Relaxed structures: In5GaSe6

In a sheet of In5GaSe6, a fraction x of the Se atoms was replaced by Te. Every composition used one cell of 12 atoms with 6 of these sites, and the atoms and the in-plane lattice relaxed.

A sheet of In5GaTe2Se4, relaxed in PBEsol (VASP):
12
Lattice="10.6972 -0.0074 0 -0.7644 3.9784 0 0 0 18.5214" pbc="T T F"
Te 5.34 3.089 6.315
Se 2.197 0.422 6.702
Se 9.254 1.778 6.749
In 6.899 1.326 7.839
In 3.03 2.645 7.865
In 9.918 3.968 8.082
In 6.868 1.319 10.604
In 3.098 2.658 10.631
Ga 9.885 3.962 10.697
Se 9.217 1.771 11.759
Se 5.389 3.098 11.904
Te 2.184 0.42 12.076
